Relaxed structures: In3GaAs3Sb

In In3GaAs3Sb, every Sb atom was replaced by P or Bi. Each began in the structure of In3GaAs3Sb, and the atoms and the lattice relaxed within its symmetry.

In3GaAs3Sb (R3m), relaxed in r2SCAN (our DFT code):
{"group": "R3m", "cell": {"a": 4.325, "c": 42.347}, "sites": [["As", "3a", 0, 0, 0.001], ["As", "3a", 0, 0, 0.2511], ["As", "3a", 0, 0, 0.5012], ["Ga", "3a", 0, 0, 0.059], ["In", "3a", 0, 0, 0.3136], ["In", "3a", 0, 0, 0.5637], ["In", "3a", 0, 0, 0.8136], ["Sb", "3a", 0, 0, 0.7467]]}

In3GaAs3Sb (R3m), relaxed in PBEsol (our DFT code):
{"group": "R3m", "cell": {"a": 4.31, "c": 42.182}, "sites": [["As", "3a", 0, 0, 0.4988], ["As", "3a", 0, 0, 0.7489], ["As", "3a", 0, 0, 0.999], ["Ga", "3a", 0, 0, 0.9409], ["In", "3a", 0, 0, 0.1863], ["In", "3a", 0, 0, 0.4363], ["In", "3a", 0, 0, 0.6864], ["Sb", "3a", 0, 0, 0.2533]]}

In3GaAs3Sb (R3m), relaxed in SG4 (VASP):
{"group": "R3m", "cell": {"a": 4.307, "c": 42.145}, "sites": [["As", "3a", 0, 0, 0.4988], ["As", "3a", 0, 0, 0.7489], ["As", "3a", 0, 0, 0.999], ["Ga", "3a", 0, 0, 0.9409], ["In", "3a", 0, 0, 0.1863], ["In", "3a", 0, 0, 0.4363], ["In", "3a", 0, 0, 0.6864], ["Sb", "3a", 0, 0, 0.2533]]}

In3GaAs3P (R3m), relaxed in r2SCAN (our DFT code):
{"group": "R3m", "cell": {"a": 4.205, "c": 41.375}, "sites": [["As", "3a", 0, 0, 0.0045], ["As", "3a", 0, 0, 0.2514], ["As", "3a", 0, 0, 0.4983], ["Ga", "3a", 0, 0, 0.0637], ["In", "3a", 0, 0, 0.315], ["In", "3a", 0, 0, 0.5618], ["In", "3a", 0, 0, 0.8086], ["P", "3a", 0, 0, 0.7466]]}

In3GaAs3P (R3m), relaxed in SG4 (VASP):
{"group": "R3m", "cell": {"a": 4.185, "c": 41.214}, "sites": [["As", "3a", 0, 0, 0.5018], ["As", "3a", 0, 0, 0.7485], ["As", "3a", 0, 0, 0.9953], ["Ga", "3a", 0, 0, 0.9359], ["In", "3a", 0, 0, 0.1917], ["In", "3a", 0, 0, 0.4383], ["In", "3a", 0, 0, 0.6849], ["P", "3a", 0, 0, 0.2535]]}

In3GaAs3Bi (R3m), relaxed in PBEsol (our DFT code):
{"group": "R3m", "cell": {"a": 4.347, "c": 42.554}, "sites": [["As", "3a", 0, 0, 0.251], ["As", "3a", 0, 0, 0.5021], ["As", "3a", 0, 0, 0.9999], ["Bi", "3a", 0, 0, 0.7471], ["Ga", "3a", 0, 0, 0.0574], ["In", "3a", 0, 0, 0.313], ["In", "3a", 0, 0, 0.5642], ["In", "3a", 0, 0, 0.8153]]}

In3GaAs3Bi (R3m), relaxed in SG4 (VASP):
{"group": "R3m", "cell": {"a": 4.343, "c": 42.512}, "sites": [["As", "3a", 0, 0, 0.251], ["As", "3a", 0, 0, 0.5022], ["As", "3a", 0, 0, 0.9998], ["Bi", "3a", 0, 0, 0.7471], ["Ga", "3a", 0, 0, 0.0574], ["In", "3a", 0, 0, 0.313], ["In", "3a", 0, 0, 0.5643], ["In", "3a", 0, 0, 0.8153]]}
